Nb2Cr3Ru (R-3m)

Nb2Cr3Ru was built from Ta2Cr3Fe (R-3m) by replacing Fe by Ru, then replacing Ta by Nb.

Structure relaxed by r2SCAN in the program VASP. Also run on that structure: the hybrid HSE06 (VASP). Relaxed separately: PBEsol (GPAW) and the machine-learned potential MACE-MPA-0.

Computing times, on virtual CPUs of a shared Intel Xeon server
Method | k-points | One run
r2SCAN (VASP) | 10×10×10 | not given
r2SCAN (GPAW) | 10×10×10 | 3.1 min on 8 CPUs
PBEsol (GPAW) | 10×10×10 | 2.3 min on 4 CPUs
r2SCAN+SOC (VASP) | 10×10×10 | not given
SCAN (GPAW) | 10×10×10 | 6.6 min on 6 CPUs
MS0 (VASP) | 10×10×10 | not given
HSE06 (VASP) | 8×8×8 | not given
RPA@PBEsol (VASP) | n/a | not given
MACE-MPA-0 | n/a | under 1 s on 1 CPU
PBEsol+DMFT (w2dynamics) | 12×12×12 | not given
One run is the wall time to compute the 6-atom cell from scratch, at fixed geometry with those k-points, plus any analysis of its bands, orbitals and charges, which differs between methods. HSE06 (VASP) takes its exact exchange from every second k-point along each axis. The RPA's time for a cell covers about twenty starts of its program, on the primitive cell and several k-meshes, which count as one run. DMFT's k-points and times are for primitive cells, which can have fewer atoms, and one run covers its bands and all the iterations of its loop.

The properties listed below are for a state with no moment on Cr. HSE06 tends to make a metal's bands too wide and its moments too large, so a GGA is often nearer to measurement. The density of states is a broadened average over interpolated bands, and can be 20% or more from the value at the Fermi level itself.

data_Nb2Cr3Ru
_symmetry_space_group_name_H-M 'R-3m'
_symmetry_Int_Tables_number 166
_cell_length_a 4.847
_cell_length_b 4.847
_cell_length_c 12.483
_cell_angle_alpha 90
_cell_angle_beta 90
_cell_angle_gamma 120
loop_
_atom_site_label
_atom_site_fract_x
_atom_site_fract_y
_atom_site_fract_z
Cr1 0 0.5 0.5
Ru1 0 0 0
Nb1 0 0 0.3766

At 0 K, MACE-MPA-0 finds no imaginary vibration in a supercell of 48 atoms. In r2SCAN it is unstable against its elements. The RPA's numerical error is about 5 meV per atom in a crystal with a clear gap and 15 in one without, or at times three times that, so it doesn't resolve smaller differences. Its formation energies count from magnetic elements whose own energies can be 0.1 to 0.2 eV per atom off. In RPA@PBEsol (VASP), at the r2SCAN geometry and so with some strain energy, this crystal's formation energy from the elements is −0.073 eV/atom.

Method | Formation energy (eV/atom) | Volume per atom (Å³) | Bulk modulus (GPa) | Density of states at E_F (states/eV per atom)
r2SCAN | 0.083 | 14.11 | n/a | 1.42
HSE06 | n/a | n/a | n/a | 0.73
PBEsol | −0.055 | 13.89 | n/a | 1.51
MACE-MPA-0 | −0.093 | 14.38 | 202 | n/a

It has no band gap in r2SCAN, and the states at the Fermi level are mainly Cr d and Nb d. It has none in HSE06 either. Dynamical mean-field theory (PBEsol+DMFT in w2dynamics; U = 4.5 eV and J = 0.7 eV on Cr d; U = 3 eV and J = 0.48 eV on Nb d; U = 4.7 eV and J = 0.62 eV on Ru d) describes the paramagnet at 600 K. Such results depend on U and J. The paramagnet is a Fermi liquid. It has a mass enhancement of 1.3 and no large unscreened d moment.